Relaxed structures: MgCu2O3

In MgCu2O3, one O atom in 24 (4-fold site) was replaced by C or As. All runs used one cell of 48 atoms, in which the atoms and the lattice relaxed.

MgCu2O3 (Pmmn), relaxed in HSE12:
{"group": "Pmmn", "origin": 2, "cell": {"a": 4.002, "b": 9.358, "c": 3.195}, "sites": [["Cu", "4e", 0.25, 0.5878, 0.8494], ["Mg", "2a", 0.25, 0.25, 0.6101], ["O", "2b", 0.25, 0.75, 0.498], ["O", "4e", 0.25, 0.0963, 0.11]]}

C substituting for O (4-fold site) in MgCu2O3 (Pmmn), 1 in 24, relaxed in r2SCAN:
{"group": "Amm2", "cell": {"a": 9.289, "b": 8.162, "c": 12.632}, "sites": [["C", "2b", 0.5, 0, 0.8576], ["Cu", "4c", 0.3353, 0, 0.2072], ["Cu", "4c", 0.3363, 0, 0.4667], ["Cu", "4c", 0.3417, 0, 0.951], ["Cu", "4c", 0.3598, 0, 0.7354], ["Cu", "8f", 0.1626, 0.2481, 0.7876], ["Cu", "8f", 0.164, 0.2493, 0.0394], ["Mg", "2a", 0, 0, 0.1507], ["Mg", "2a", 0, 0, 0.4031], ["Mg", "2a", 0, 0, 0.6527], ["Mg", "2a", 0, 0, 0.9037], ["Mg", "4e", 0.5, 0.2319, 0.3466], ["Mg", "4e", 0.5, 0.2484, 0.596], ["O", "2b", 0.5, 0, 0.1219], ["O", "2b", 0.5, 0, 0.3775], ["O", "2b", 0.5, 0, 0.6177], ["O", "4c", 0.1508, 0, 0.5278], ["O", "4c", 0.1533, 0, 0.2766], ["O", "4c", 0.1539, 0, 0.7777], ["O", "4c", 0.155, 0, 0.0282], ["O", "4d", 0, 0.2496, 0.8769], ["O", "4d", 0, 0.2499, 0.128], ["O", "8f", 0.3462, 0.232, 0.2211], ["O", "8f", 0.3477, 0.244, 0.9716]]}

C substituting for O (4-fold site) in MgCu2O3 (Pmmn), 1 in 24, relaxed in PBEsol:
{"group": "Amm2", "cell": {"a": 9.266, "b": 8.168, "c": 12.666}, "sites": [["C", "2b", 0.5, 0, 0.859], ["Cu", "4c", 0.3352, 0, 0.2071], ["Cu", "4c", 0.336, 0, 0.4677], ["Cu", "4c", 0.3417, 0, 0.9507], ["Cu", "4c", 0.362, 0, 0.7391], ["Cu", "8f", 0.1631, 0.2479, 0.7871], ["Cu", "8f", 0.1642, 0.2494, 0.039], ["Mg", "2a", 0, 0, 0.1504], ["Mg", "2a", 0, 0, 0.4027], ["Mg", "2a", 0, 0, 0.6524], ["Mg", "2a", 0, 0, 0.9032], ["Mg", "4e", 0.5, 0.2308, 0.3465], ["Mg", "4e", 0.5, 0.2477, 0.5963], ["O", "2b", 0.5, 0, 0.1227], ["O", "2b", 0.5, 0, 0.3808], ["O", "2b", 0.5, 0, 0.6193], ["O", "4c", 0.1507, 0, 0.5273], ["O", "4c", 0.1534, 0, 0.2761], ["O", "4c", 0.1545, 0, 0.7766], ["O", "4c", 0.1558, 0, 0.0272], ["O", "4d", 0, 0.2494, 0.8748], ["O", "4d", 0, 0.2497, 0.126], ["O", "8f", 0.3462, 0.2317, 0.2217], ["O", "8f", 0.3475, 0.2443, 0.972]]}

C substituting for O (4-fold site) in MgCu2O3 (Pmmn), 1 in 24, relaxed in HSE06:
{"group": "Amm2", "cell": {"a": 9.28, "b": 8.226, "c": 12.696}, "sites": [["C", "2b", 0.5, 0, 0.8596], ["Cu", "4c", 0.3365, 0, 0.2114], ["Cu", "4c", 0.3377, 0, 0.469], ["Cu", "4c", 0.3403, 0, 0.953], ["Cu", "4c", 0.359, 0, 0.7349], ["Cu", "8f", 0.1625, 0.2476, 0.786], ["Cu", "8f", 0.1646, 0.2498, 0.0375], ["Mg", "2a", 0, 0, 0.1481], ["Mg", "2a", 0, 0, 0.4027], ["Mg", "2a", 0, 0, 0.6504], ["Mg", "2a", 0, 0, 0.9024], ["Mg", "4e", 0.5, 0.2326, 0.3494], ["Mg", "4e", 0.5, 0.2492, 0.5968], ["O", "2b", 0.5, 0, 0.1298], ["O", "2b", 0.5, 0, 0.3779], ["O", "2b", 0.5, 0, 0.6212], ["O", "4c", 0.1508, 0, 0.5264], ["O", "4c", 0.1531, 0, 0.0286], ["O", "4c", 0.1543, 0, 0.2748], ["O", "4c", 0.1552, 0, 0.7776], ["O", "4d", 0, 0.249, 0.6249], ["O", "4d", 0, 0.2495, 0.8739], ["O", "8f", 0.3452, 0.2223, 0.2211], ["O", "8f", 0.3484, 0.2317, 0.972]]}

C substituting for O (4-fold site) in MgCu2O3 (Pmmn), 1 in 24, relaxed in HSE12:
{"group": "Amm2", "cell": {"a": 9.243, "b": 8.224, "c": 12.645}, "sites": [["C", "2b", 0.5, 0, 0.8586], ["Cu", "4c", 0.3365, 0, 0.2115], ["Cu", "4c", 0.3374, 0, 0.4682], ["Cu", "4c", 0.3395, 0, 0.9524], ["Cu", "4c", 0.3581, 0, 0.7328], ["Cu", "8f", 0.1625, 0.2478, 0.7863], ["Cu", "8f", 0.1647, 0.25, 0.0379], ["Mg", "2a", 0, 0, 0.1485], ["Mg", "2a", 0, 0, 0.4035], ["Mg", "2a", 0, 0, 0.651], ["Mg", "2a", 0, 0, 0.9029], ["Mg", "4e", 0.5, 0.2331, 0.3494], ["Mg", "4e", 0.5, 0.2497, 0.5961], ["O", "2b", 0.5, 0, 0.1302], ["O", "2b", 0.5, 0, 0.3763], ["O", "2b", 0.5, 0, 0.622], ["O", "4c", 0.151, 0, 0.5273], ["O", "4c", 0.1536, 0, 0.0296], ["O", "4c", 0.1551, 0, 0.2751], ["O", "4c", 0.1556, 0, 0.7788], ["O", "4d", 0, 0.2491, 0.6257], ["O", "4d", 0, 0.2497, 0.8747], ["O", "8f", 0.3446, 0.2206, 0.2204], ["O", "8f", 0.3477, 0.2303, 0.9713]]}

As substituting for O (4-fold site) in MgCu2O3 (Pmmn), 1 in 24, relaxed in r2SCAN:
{"group": "Amm2", "cell": {"a": 9.353, "b": 8.346, "c": 12.689}, "sites": [["As", "2b", 0.5, 0, 0.8379], ["Cu", "4c", 0.3248, 0, 0.6975], ["Cu", "4c", 0.3291, 0, 0.4685], ["Cu", "4c", 0.3329, 0, 0.2076], ["Cu", "4c", 0.3342, 0, 0.9672], ["Cu", "8f", 0.1624, 0.2477, 0.041], ["Cu", "8f", 0.1629, 0.2486, 0.7887], ["Mg", "2a", 0, 0, 0.154], ["Mg", "2a", 0, 0, 0.4038], ["Mg", "2a", 0, 0, 0.6529], ["Mg", "2a", 0, 0, 0.9045], ["Mg", "4e", 0.5, 0.2143, 0.3457], ["Mg", "4e", 0.5, 0.2486, 0.0964], ["O", "2b", 0.5, 0, 0.1256], ["O", "2b", 0.5, 0, 0.3895], ["O", "2b", 0.5, 0, 0.6162], ["O", "4c", 0.1459, 0, 0.0335], ["O", "4c", 0.1493, 0, 0.5308], ["O", "4c", 0.1518, 0, 0.7752], ["O", "4c", 0.1532, 0, 0.279], ["O", "4d", 0, 0.2485, 0.6295], ["O", "4d", 0, 0.2486, 0.877], ["O", "8f", 0.3439, 0.2229, 0.2204], ["O", "8f", 0.346, 0.2319, 0.9747]]}

As substituting for O (4-fold site) in MgCu2O3 (Pmmn), 1 in 24, relaxed in PBEsol:
{"group": "Amm2", "cell": {"a": 9.305, "b": 8.39, "c": 12.652}, "sites": [["As", "2b", 0.5, 0, 0.8268], ["Cu", "4c", 0.3192, 0, 0.692], ["Cu", "4c", 0.328, 0, 0.4693], ["Cu", "4c", 0.333, 0, 0.2091], ["Cu", "4c", 0.3431, 0, 0.9687], ["Cu", "8f", 0.1635, 0.2484, 0.789], ["Cu", "8f", 0.1641, 0.2459, 0.04], ["Mg", "2a", 0, 0, 0.1535], ["Mg", "2a", 0, 0, 0.4042], ["Mg", "2a", 0, 0, 0.6529], ["Mg", "2a", 0, 0, 0.9044], ["Mg", "4e", 0.5, 0.2144, 0.3494], ["Mg", "4e", 0.5, 0.249, 0.0984], ["O", "2b", 0.5, 0, 0.1265], ["O", "2b", 0.5, 0, 0.3934], ["O", "2b", 0.5, 0, 0.617], ["O", "4c", 0.1481, 0, 0.0318], ["O", "4c", 0.1501, 0, 0.532], ["O", "4c", 0.1517, 0, 0.7748], ["O", "4c", 0.1529, 0, 0.2795], ["O", "4d", 0, 0.2484, 0.8758], ["O", "4d", 0, 0.2493, 0.6267], ["O", "8f", 0.3446, 0.2213, 0.2226], ["O", "8f", 0.3484, 0.2281, 0.9749]]}

As substituting for O (4-fold site) in MgCu2O3 (Pmmn), 1 in 24, relaxed in HSE06:
{"group": "Amm2", "cell": {"a": 9.369, "b": 8.433, "c": 12.729}, "sites": [["As", "2b", 0.5, 0, 0.8285], ["Cu", "4c", 0.319, 0, 0.692], ["Cu", "4c", 0.3271, 0, 0.4685], ["Cu", "4c", 0.3347, 0, 0.2147], ["Cu", "4c", 0.3415, 0, 0.9679], ["Cu", "8f", 0.1625, 0.2487, 0.7867], ["Cu", "8f", 0.1644, 0.2442, 0.0383], ["Mg", "2a", 0, 0, 0.1499], ["Mg", "2a", 0, 0, 0.4032], ["Mg", "2a", 0, 0, 0.6487], ["Mg", "2a", 0, 0, 0.9009], ["Mg", "4e", 0.5, 0.2165, 0.3554], ["Mg", "4e", 0.5, 0.2485, 0.1012], ["O", "2b", 0.5, 0, 0.1364], ["O", "2b", 0.5, 0, 0.3911], ["O", "2b", 0.5, 0, 0.6206], ["O", "4c", 0.1461, 0, 0.0314], ["O", "4c", 0.148, 0, 0.5284], ["O", "4c", 0.1505, 0, 0.7725], ["O", "4c", 0.1531, 0, 0.2768], ["O", "4d", 0, 0.2483, 0.8726], ["O", "4d", 0, 0.2498, 0.1234], ["O", "8f", 0.3439, 0.2148, 0.225], ["O", "8f", 0.3497, 0.223, 0.9777]]}

As substituting for O (4-fold site) in MgCu2O3 (Pmmn), 1 in 24, relaxed in HSE12:
{"group": "Amm2", "cell": {"a": 9.338, "b": 8.421, "c": 12.681}, "sites": [["As", "2b", 0.5, 0, 0.826], ["Cu", "4c", 0.3175, 0, 0.69], ["Cu", "4c", 0.327, 0, 0.4673], ["Cu", "4c", 0.3348, 0, 0.2152], ["Cu", "4c", 0.3423, 0, 0.9671], ["Cu", "8f", 0.1624, 0.249, 0.7872], ["Cu", "8f", 0.1647, 0.2434, 0.0386], ["Mg", "2a", 0, 0, 0.1505], ["Mg", "2a", 0, 0, 0.4044], ["Mg", "2a", 0, 0, 0.6492], ["Mg", "2a", 0, 0, 0.9009], ["Mg", "4e", 0.5, 0.2173, 0.356], ["Mg", "4e", 0.5, 0.2486, 0.1011], ["O", "2b", 0.5, 0, 0.1373], ["O", "2b", 0.5, 0, 0.3885], ["O", "2b", 0.5, 0, 0.6203], ["O", "4c", 0.1463, 0, 0.0322], ["O", "4c", 0.1486, 0, 0.5293], ["O", "4c", 0.1505, 0, 0.7732], ["O", "4c", 0.1535, 0, 0.2772], ["O", "4d", 0, 0.2487, 0.8734], ["O", "4d", 0, 0.2492, 0.1235], ["O", "8f", 0.3431, 0.2136, 0.2246], ["O", "8f", 0.3496, 0.2221, 0.9776]]}
